Magnetic moments of HfVNiSi4 (Cmcm)

The starting structure is that of Hf2CuSi4 (Cmcm), with the Hf on one of its sites replaced by V, and Cu replaced by Ni.

Method
VASP relaxed the atoms and the lattice in PBE, with PBE PAW potentials (Si, V_pv, Ni_pv, Hf_pv), a 520 eV cutoff, Gaussian smearing of 0.1 eV and 8×7×7 k-points along the computed cell's own vectors. The spins are collinear and spin–orbit coupling is left out, so no moment has an orbital part. An atom's moment is the part within a sphere round it, so the atoms' moments needn't add up to the cell's. In a test, a search of spin orders like the one below ended with antiparallel spins for three in four known antiferromagnets, and with parallel ones for seven in eight ferromagnets.

Computing times, on virtual CPUs of a shared server
Method | k-points | Work | Runs | Total CPU time
PBE (VASP) | 8×7×7 | 1 cell of 14 atoms, relaxed | 6 | 8.4 h
A total includes any relaxation, mostly from another method's geometry, and further runs for band edges, spin states, other properties or references, whose cells and meshes can differ.

The PBE formation energy is against the pure elements, each relaxed by the same method, and has no fitted corrections. In a test on known compounds, such values lay typically 0.05 eV per atom from measured enthalpies, and over 0.18 in one case of ten. It doesn't show whether the crystal is stable against other compounds.

Structure
The crystal is orthorhombic, Cmcm (No. 63), with a = 3.580 Å, b = 31.002 Å, c = 3.587 Å. These and the sites are of the conventional cell, and the computed one has 14 atoms.

Element | Site | Position | Spin moment in PBE (μB)
Si | 4c | 0, 0.4746, 1/4 | 0.00
Si | 4c | 0, 0.6202, 1/4 | 0.00
Si | 4c | 0, 0.1200, 3/4 | 0.00
Si | 4c | 0, 0.2029, 1/4 | 0.00
V | 4c | 0, 0.3219, 1/4 | 0.23
Ni | 4c | 0, 0.2500, 3/4 | 0.25
Hf | 4c | 0, 0.0503, 1/4 | 0.00

Results
Property | Method and value
Net spin moment of the 14-atom cell | PBE gives 0.97 μB
Formation energy | PBE gives −0.490 eV/atom
Volume | PBE gives 14.22 Å³ per atom

In PBE the state given has parallel spins, and no gap or one of under 0.1 eV. Its spins started with sizes of 2.5 μB on V and 1.5 μB on Ni. The crystal was first relaxed from a start with parallel spins, and two other patterns of signs were then tried at that geometry. The first state is the one given. The nearest other had no atom with a moment of 0.1 μB or more, with a net moment of 0.00 μB for this cell, and lay 4 meV per atom of Ni or V above it. So small a difference leaves the true order open. The relaxation kept the symmetry of the atoms and their starting spins. Any distortions of under 0.02 Å were then averaged out.